Rh2AgIn (P4/mmm)

Rh2AgIn was derived from Rh2ZnAl (P4/mmm) by replacing Al by In, then replacing Zn by Ag.

We optimised the atoms and lattice with plane-wave r2SCAN in our DFT code, keeping the symmetry. We then ran RPA@r2SCAN (VASP) on the result. For comparison we relaxed it with the hybrid HSE06 (our DFT code) and PBEsol (our DFT code).

Computing times, on virtual CPUs of a shared AMD EPYC server
Method | k-points | One run
r2SCAN (our DFT code) | 13×13×7 | 35 s on 1 CPU
r2SCAN (VASP) | 13×13×7 | not given
PBEsol (our DFT code) | 13×13×7 | 26 s on 1 CPU
SCAN+rVV10 (VASP) | 13×13×7 | not given
r2SCAN+SOC (our DFT code) | 13×13×7 | 1.9 min on 2 CPUs
HSE03 (our DFT code) | 11×11×6 | 59 s on 6 CPUs
HSE06 (our DFT code) | 11×11×6 | 58 s on 6 CPUs
RPA@r2SCAN (VASP) | n/a | not given
One run is the wall time to compute the 4-atom cell from scratch, at fixed geometry with those k-points, plus any analysis of its bands, orbitals and charges, which differs between methods. The RPA's time for a cell covers about twenty starts of its program, on the primitive cell and several k-meshes, which count as one run.

The RPA's numerical error is about 5 meV per atom in a crystal with a clear gap and 15 in one without, or at times three times that, so it doesn't resolve smaller differences. HSE06 tends to make a metal's bands too wide and its moments too large, so a GGA is often nearer to measurement. The density of states is a broadened average over interpolated bands, and can be 20% or more from the value at the Fermi level itself.

data_Rh2AgIn
_symmetry_space_group_name_H-M 'P4/mmm'
_symmetry_Int_Tables_number 123
_cell_length_a 3.182
_cell_length_b 3.182
_cell_length_c 6.33
_cell_angle_alpha 90
_cell_angle_beta 90
_cell_angle_gamma 90
loop_
_atom_site_label
_atom_site_fract_x
_atom_site_fract_y
_atom_site_fract_z
In1 0.5 0.5 0.5
Ag1 0.5 0.5 0
Rh1 0 0 0.2566

Formation energy (eV/atom): r2SCAN gives −0.082, HSE06 gives −0.152, PBEsol gives −0.028, RPA@r2SCAN gives −0.075
Volume per atom (Å³): r2SCAN gives 16.02, HSE06 gives 16.01, PBEsol gives 15.69
Bulk modulus (GPa): HSE06 gives 155, PBEsol gives 176
Density of states at E_F (states/eV per atom): r2SCAN gives 0.89, HSE06 gives 0.53, PBEsol gives 1.14
Shear modulus (GPa): HSE06 gives 52, PBEsol gives 53
Highest phonon at Γ (cm⁻¹): r2SCAN gives 197, HSE06 gives 199, PBEsol gives 204

It has no band gap in r2SCAN, and the states at the Fermi level are mainly Rh d. It has none in HSE03 or HSE06 either.

At 0 K, r2SCAN finds no imaginary vibration at the zone centre.